MgZn3TeS2Se (Amm2)

This crystal was derived from MgZn3S3Se (Amm2; itself made from ZnS by substitution) by replacing 33.3% of the S by Te in an ordered pattern.

How was it computed?
We optimised the atoms and lattice with plane-wave r2SCAN in our DFT code, keeping the symmetry. For comparison we relaxed it with the hybrid HSE06 (our DFT code) and PBEsol (our DFT code).

Computing times, on virtual CPUs of a shared AMD EPYC server
Method | k-points | One run
r2SCAN (our DFT code) | 6×4×4 | 66 s on 1 CPU
PBEsol (our DFT code) | 6×4×4 | 37 s on 1 CPU
r2SCAN+rVV10 (our DFT code) | 6×4×4 | 36 s on 1 CPU
DD-r2SCANH+SOC (our DFT code) | 3×2×2 | 3.2 min on 2 CPUs
HSE06 (our DFT code) | 4×3×3 | 89 s on 1 CPU
One run is the wall time to compute the 8-atom cell from scratch, at fixed geometry with those k-points, plus any analysis of its bands, orbitals and charges, which differs between methods. One run of DD-r2SCANH+SOC (our DFT code) leaves out the run for its permittivity. Semilocal runs correct the energies, forces and stresses of HSE06 (our DFT code) for a coarse k-mesh, and a single run's time leaves them out.

Spin-orbit coupling is left out of the properties listed below, though the crystal holds Te. The formation energy's elemental references include the S8 molecule. The HSE06 k-mesh is coarse, which can put its gap about 0.05 eV off.

Where are the atoms?
data_MgZn3TeS2Se
_symmetry_space_group_name_H-M 'Amm2'
_symmetry_Int_Tables_number 38
_cell_length_a 4.021
_cell_length_b 8.156
_cell_length_c 11.389
_cell_angle_alpha 90
_cell_angle_beta 90
_cell_angle_gamma 90
loop_
_atom_site_label
_atom_site_fract_x
_atom_site_fract_y
_atom_site_fract_z
Mg1 0.5 0 0.0261
Te1 0 0 0.8716
S1 0.5 0.2623 0.1264
Zn1 0 0.2458 0.2393
Zn2 0.5 0 0.5013
Se1 0 0 0.3695

What does the calculation predict?
Property | r2SCAN | HSE06 | PBEsol
Band gap (eV) | 1.17 | 1.63 | 0.55
Formation energy (eV/atom) | −0.918 | −0.916 | −0.735
Volume per atom (Å³) | 23.35 | 23.67 | 22.91
Bulk modulus (GPa) | n/a | 58 | 58

In r2SCAN the gap is direct; the valence edge is mainly Te p. AK13 in the program VASP disagrees on the band gap, giving 2.12 eV. The hybrid DD-r2SCANH+SOC in our DFT code disagrees on the band gap, giving 2.10 eV.

What is known of its stability?
At 0 K, r2SCAN finds no imaginary vibration at the zone centre. Its r2SCAN energy of mixing from MgZn3S3Se and MgZn3Te3Se in the Amm2 structure is +61 meV/atom.